Relaxed structures: Ba3HfTi2O9

Biaxial strain was applied to Ba3HfTi2O9 in the (001) plane. Positive strain is tensile. Indices refer to the conventional cell of the ordered crystal (Cm). On the cubic axes of the simpler crystal in which Ti and Hf aren't told apart, (001) is of the type {111}. The atoms and the rest of the lattice relaxed, so that the only stress is the imposed one.

Ba3HfTi2O9 (Cm), -0.75% biaxial strain in the (001) plane, relaxed in PBEsol (VASP):
{"group": "Cm", "cell": {"a": 9.832, "b": 5.668, "c": 7.029, "beta": 90.0}, "sites": [["Ba", "2a", 0.0241, 0, 0.5291], ["Ba", "2a", 0.1907, 0.5, 0.1857], ["Ba", "2a", 0.3575, 0, 0.8573], ["Hf", "2a", 0.3575, 0, 0.3574], ["O", "2a", 0.0281, 0.5, 0.53], ["O", "2a", 0.1864, 0, 0.1846], ["O", "2a", 0.357, 0.5, 0.8571], ["O", "4b", 0.1072, 0.2499, 0.8574], ["O", "4b", 0.2718, 0.2563, 0.5299], ["O", "4b", 0.4427, 0.2564, 0.1846], ["Ti", "2a", 0.0243, 0, 0.0205], ["Ti", "2a", 0.191, 0.5, 0.6944]]}

Ba3HfTi2O9 (Cm), -1.5% biaxial strain in the (001) plane, relaxed in PBEsol (VASP):
{"group": "Cm", "cell": {"a": 9.758, "b": 5.625, "c": 7.063, "beta": 90.0}, "sites": [["Ba", "2a", 0.0241, 0, 0.4706], ["Ba", "2a", 0.1907, 0.5, 0.8147], ["Ba", "2a", 0.3574, 0, 0.1427], ["Hf", "2a", 0.3574, 0, 0.6426], ["O", "2a", 0.0281, 0.5, 0.4698], ["O", "2a", 0.1865, 0, 0.8156], ["O", "2a", 0.3572, 0.5, 0.1428], ["O", "4b", 0.1073, 0.2499, 0.1426], ["O", "4b", 0.2718, 0.2563, 0.4698], ["O", "4b", 0.4427, 0.2563, 0.8156], ["Ti", "2a", 0.0242, 0, 0.9797], ["Ti", "2a", 0.1908, 0.5, 0.3055]]}

Ba3HfTi2O9 (Cm), -2.25% biaxial strain in the (001) plane, relaxed in PBEsol (VASP):
{"group": "Cm", "cell": {"a": 9.684, "b": 5.582, "c": 7.098, "beta": 90.0}, "sites": [["Ba", "2a", 0.024, 0, 0.5299], ["Ba", "2a", 0.1907, 0.5, 0.1849], ["Ba", "2a", 0.3574, 0, 0.8573], ["Hf", "2a", 0.3574, 0, 0.3575], ["O", "2a", 0.0281, 0.5, 0.5304], ["O", "2a", 0.1865, 0, 0.1841], ["O", "2a", 0.3572, 0.5, 0.8572], ["O", "4b", 0.1073, 0.25, 0.8573], ["O", "4b", 0.2719, 0.2562, 0.5304], ["O", "4b", 0.4427, 0.2562, 0.1841], ["Ti", "2a", 0.0241, 0, 0.0203], ["Ti", "2a", 0.1908, 0.5, 0.6947]]}

Ba3HfTi2O9 (Cm), -2.25% biaxial strain in the (001) plane, other dimensions held, relaxed in PBEsol (VASP):
{"group": "C2/m", "cell": {"a": 9.684, "b": 5.582, "c": 7.004, "beta": 90.09}, "sites": [["Ba", "2a", 0, 0, 0], ["Ba", "4i", 0.1667, 0.5, 0.3287], ["Hf", "2c", 0, 0, 0.5], ["O", "2b", 0, 0.5, 0], ["O", "4e", 0.25, 0.25, 0], ["O", "4i", 0.1709, 0, 0.327], ["O", "8j", 0.0855, 0.2565, 0.673], ["Ti", "4i", 0.1667, 0.5, 0.8376]]}
